MgCd2ZnSO3 (Pm)

MgCd2ZnSO3 was derived from MgCd2ZnO4 (Amm2; itself made from ZnO by substitution) by replacing 25% of the O by S in an ordered pattern.

How was it computed?
We optimised the atoms and lattice with plane-wave PBE, keeping the symmetry. For comparison we relaxed it with the machine-learned potential MACE-MPA-0.

Computing times, on virtual CPUs of a shared Intel Xeon (Granite Rapids) server
Method | k-points | One run
PBE | 8×5×5 | 2.3 min on 1 CPU
MACE-MPA-0 | n/a | under 1 s on 1 CPU
One run is the wall time to compute the 8-atom cell from scratch, at fixed geometry with those k-points, plus any analysis of its bands, orbitals and charges, which differs between methods.

The formation energy's elemental references include the S8 molecule.

Where are the atoms?
The crystal is monoclinic (Pm). Its primitive cell in POSCAR format:
MgCd2ZnSO3
1.0
3.5403 0 0
0 4.7398 4.0242
0 -4.7882 4.0787
S O Mg Zn Cd
1 3 1 1 2
Direct
0.5 0.8253 0.1677
0.5 0.1689 0.8312
0 0.6884 0.7014
0 0.3027 0.3081
0.5 0.2171 0.1631
0.5 0.8293 0.8003
0 0.6629 0.3513
0 0.3053 0.6768

Mg has 3 O at 2.02 to 2.06 and 1 S at 2.44 Å; Zn has 3 O at 2.03 to 2.09 and 1 S at 2.32 Å.

What is known of its stability?
At 0 K, PBE finds no imaginary vibration at the zone centre. Its PBE energy of mixing from MgCd2ZnO4 and MgCd2ZnS4 in the Amm2 structure is +86 meV/atom.

What does the calculation predict?
Method | Formation energy (eV/atom) | Volume per atom (Å³) | Bulk modulus (GPa)
PBE | −1.238 | 17.08 | 77
MACE-MPA-0 | −1.350 | 17.12 | 50

It has no band gap in PBE.